Relaxed structures: Cu3Sn

The outermost plane of Sn on both faces of a (111) film of Cu3Sn was replaced by Al, In or Pt. The film has 16 atoms in its cell. They relaxed, at the in-plane lattice that an earlier step gave it.

A (111) film of Cu3Sn, about 9 Å thick, relaxed in PBEsol:
16
Lattice="5.3904 0 0 -2.6952 4.6683 0 0 0 19.6019" pbc="T T F"
Sn 2.695 1.556 6.217
Cu 0 1.472 6.633
Cu -1.42 3.932 6.633
Cu 1.42 3.932 6.633
Cu 1.393 0.804 8.714
Cu 3.997 0.804 8.714
Sn 0 3.112 8.712
Cu 2.695 3.059 8.714
Sn 0 0 10.89
Cu 2.695 0.053 10.888
Cu 1.393 2.308 10.888
Cu 3.997 2.308 10.888
Cu 0 1.64 12.969
Cu -1.275 3.848 12.969
Cu 1.275 3.848 12.969
Sn 2.695 1.556 13.385

A (111) film of Cu3Sn, about 9 Å thick, with Al for the outermost Sn, relaxed in PBEsol:
16
Lattice="5.3904 0 0 -2.6952 4.6683 0 0 0 20.1685" pbc="T T F"
Al 2.695 1.556 6.819
Cu 0 1.466 6.903
Cu -1.425 3.935 6.903
Cu 1.425 3.935 6.903
Sn 0 3.112 8.947
Cu 1.382 0.798 9.005
Cu 4.008 0.798 9.005
Cu 2.695 3.073 9.005
Sn 0 0 11.221
Cu 2.695 0.04 11.163
Cu 1.382 2.314 11.163
Cu 4.008 2.314 11.163
Cu 0 1.646 13.266
Al 2.695 1.556 13.349
Cu -1.27 3.845 13.266
Cu 1.27 3.845 13.266

A (111) film of Cu3Sn, about 9 Å thick, with In for the outermost Sn, relaxed in PBEsol:
16
Lattice="5.3904 0 0 -2.6952 4.6683 0 0 0 20.1685" pbc="T T F"
In 2.695 1.556 6.491
Cu 0 1.458 6.907
Cu -1.433 3.939 6.907
Cu 1.433 3.939 6.907
Sn 0 3.112 8.94
Cu 1.376 0.794 9.021
Cu 4.014 0.794 9.021
Cu 2.695 3.079 9.021
Cu 2.695 0.033 11.147
Cu 1.376 2.318 11.147
Cu 4.014 2.318 11.147
Sn 0 0 11.229
Cu 0 1.654 13.262
Cu -1.263 3.841 13.262
Cu 1.263 3.841 13.262
In 2.695 1.556 13.677

A (111) film of Cu3Sn, about 9 Å thick, with Pt for the outermost Sn, relaxed in PBEsol:
16
Lattice="5.3904 0 0 -2.6952 4.6683 0 0 0 20.1685" pbc="T T F"
Cu 0 1.474 6.919
Cu -1.419 3.931 6.919
Cu 1.419 3.931 6.919
Pt 2.695 1.556 6.957
Cu 1.373 0.793 9.017
Cu 4.018 0.793 9.017
Sn 0 3.112 8.985
Cu 2.695 3.083 9.017
Sn 0 0 11.183
Cu 2.695 0.029 11.151
Cu 1.373 2.32 11.151
Cu 4.018 2.32 11.151
Cu 0 1.639 13.25
Pt 2.695 1.556 13.212
Cu -1.276 3.849 13.25
Cu 1.276 3.849 13.25
